Relaxed structures: SnGeSi6

One point defect at a time was put into SnGeSi6: Ge-on-Si antisite (next to 2 Ge and 2 Si); Ge vacancy. The perfect cell has 64 atoms. Its lattice was held, and the atoms relaxed.

A neutral Ge-on-Si antisite (next to 2 Ge and 2 Si) in SnGeSi6 (Amm2), 64-atom cell, relaxed in r2SCAN:
{"group": "Cmm2", "cell": {"a": 15.855, "b": 15.873, "c": 11.235}, "sites": [["Ge", "2a", 0, 0, 0.123], ["Ge", "4d", 0.1247, 0.5, 0.2508], ["Ge", "4d", 0.1269, 0, 0.2528], ["Ge", "8f", 0.1251, 0.2502, 0.7505], ["Si", "2a", 0, 0, 0.6118], ["Si", "2b", 0, 0.5, 0.1233], ["Si", "2b", 0, 0.5, 0.6117], ["Si", "4c", 0.25, 0.25, 0.1117], ["Si", "4c", 0.25, 0.25, 0.6233], ["Si", "4d", 0.2495, 0.5, 0.1234], ["Si", "4d", 0.2499, 0, 0.6118], ["Si", "4e", 0, 0.1249, 0.5], ["Si", "4e", 0, 0.127, 0.9979], ["Si", "4e", 0, 0.2501, 0.6233], ["Si", "4e", 0, 0.2506, 0.1117], ["Si", "4e", 0, 0.3751, 0.4998], ["Si", "4e", 0, 0.3753, 0.9998], ["Si", "8f", 0.125, 0.3796, 0.3822], ["Si", "8f", 0.125, 0.3704, 0.8822], ["Si", "8f", 0.1252, 0.1299, 0.8817], ["Si", "8f", 0.1253, 0.1207, 0.3828], ["Si", "8f", 0.2499, 0.375, 0.5002], ["Si", "8f", 0.25, 0.3749, 0.9999], ["Sn", "4d", 0.125, 0, 0.75], ["Sn", "4d", 0.125, 0.5, 0.7499], ["Sn", "8f", 0.125, 0.2499, 0.2499]]}

A neutral Ge-on-Si antisite (next to 2 Ge and 2 Si) in SnGeSi6 (Amm2), 64-atom cell, relaxed in PBEsol:
{"group": "Cmm2", "cell": {"a": 15.798, "b": 15.841, "c": 11.208}, "sites": [["Ge", "2a", 0, 0, 0.1227], ["Ge", "4d", 0.1247, 0.5, 0.2508], ["Ge", "4d", 0.127, 0, 0.2528], ["Ge", "8f", 0.1251, 0.2502, 0.7505], ["Si", "2a", 0, 0, 0.6108], ["Si", "2b", 0, 0.5, 0.1229], ["Si", "2b", 0, 0.5, 0.6106], ["Si", "4c", 0.25, 0.25, 0.1107], ["Si", "4c", 0.25, 0.25, 0.623], ["Si", "4d", 0.2495, 0.5, 0.1231], ["Si", "4d", 0.25, 0, 0.611], ["Si", "4e", 0, 0.1254, 0.5001], ["Si", "4e", 0, 0.1268, 0.998], ["Si", "4e", 0, 0.2501, 0.623], ["Si", "4e", 0, 0.2507, 0.1109], ["Si", "4e", 0, 0.3746, 0.4999], ["Si", "4e", 0, 0.3757, 0.9999], ["Si", "8f", 0.125, 0.3796, 0.3825], ["Si", "8f", 0.125, 0.3704, 0.8825], ["Si", "8f", 0.1253, 0.13, 0.8819], ["Si", "8f", 0.1253, 0.1206, 0.3832], ["Si", "8f", 0.2498, 0.3746, 0.5003], ["Si", "8f", 0.25, 0.3753, 0], ["Sn", "4d", 0.1249, 0, 0.7504], ["Sn", "4d", 0.125, 0.5, 0.7503], ["Sn", "8f", 0.1251, 0.2499, 0.2503]]}

A neutral Ge vacancy in SnGeSi6 (Amm2), 64-atom cell, relaxed in r2SCAN:
{"group": "Cmm2", "cell": {"a": 15.855, "b": 15.873, "c": 11.235}, "sites": [["Ge", "2a", 0, 0, 0.2501], ["Ge", "4c", 0.25, 0.25, 0.747], ["Ge", "4d", 0.2461, 0.5, 0.2473], ["Ge", "4e", 0, 0.2504, 0.7488], ["Si", "4d", 0.1192, 0.5, 0.1205], ["Si", "4d", 0.1234, 0, 0.6088], ["Si", "4d", 0.1255, 0, 0.1229], ["Si", "4d", 0.1288, 0.5, 0.6185], ["Si", "4e", 0, 0.127, 0.3785], ["Si", "4e", 0, 0.1306, 0.882], ["Si", "4e", 0, 0.3697, 0.8816], ["Si", "4e", 0, 0.4121, 0.3852], ["Si", "8f", 0.1234, 0.253, 0.1141], ["Si", "8f", 0.1237, 0.1268, 0.0026], ["Si", "8f", 0.1241, 0.2511, 0.6202], ["Si", "8f", 0.1244, 0.379, 0.5003], ["Si", "8f", 0.1246, 0.1259, 0.4975], ["Si", "8f", 0.1256, 0.376, 0.9985], ["Si", "8f", 0.2479, 0.1316, 0.8826], ["Si", "8f", 0.2493, 0.3809, 0.3814], ["Sn", "2a", 0, 0, 0.7511], ["Sn", "2b", 0, 0.5, 0.751], ["Sn", "4c", 0.25, 0.25, 0.2511], ["Sn", "4d", 0.245, 0, 0.7547], ["Sn", "4e", 0, 0.2695, 0.257]]}

A neutral Ge vacancy in SnGeSi6 (Amm2), 64-atom cell, relaxed in PBEsol:
{"group": "Cmm2", "cell": {"a": 15.798, "b": 15.841, "c": 11.208}, "sites": [["Ge", "2a", 0, 0, 0.2502], ["Ge", "4c", 0.25, 0.25, 0.7474], ["Ge", "4d", 0.2434, 0.5, 0.2463], ["Ge", "4e", 0, 0.2501, 0.7484], ["Si", "4d", 0.1118, 0.5, 0.1248], ["Si", "4d", 0.1235, 0, 0.6081], ["Si", "4d", 0.1266, 0, 0.1233], ["Si", "4d", 0.1289, 0.5, 0.6176], ["Si", "4e", 0, 0.1271, 0.3783], ["Si", "4e", 0, 0.1305, 0.8822], ["Si", "4e", 0, 0.3694, 0.8813], ["Si", "4e", 0, 0.4145, 0.3821], ["Si", "8f", 0.123, 0.2531, 0.1139], ["Si", "8f", 0.1235, 0.3787, 0.4993], ["Si", "8f", 0.1237, 0.1265, 0.003], ["Si", "8f", 0.1241, 0.2511, 0.6197], ["Si", "8f", 0.1248, 0.1261, 0.4971], ["Si", "8f", 0.1248, 0.3769, 0.9995], ["Si", "8f", 0.2483, 0.1315, 0.8836], ["Si", "8f", 0.2488, 0.3812, 0.3811], ["Sn", "2a", 0, 0, 0.751], ["Sn", "2b", 0, 0.5, 0.7506], ["Sn", "4c", 0.25, 0.25, 0.2509], ["Sn", "4d", 0.2449, 0, 0.7551], ["Sn", "4e", 0, 0.2702, 0.2583]]}
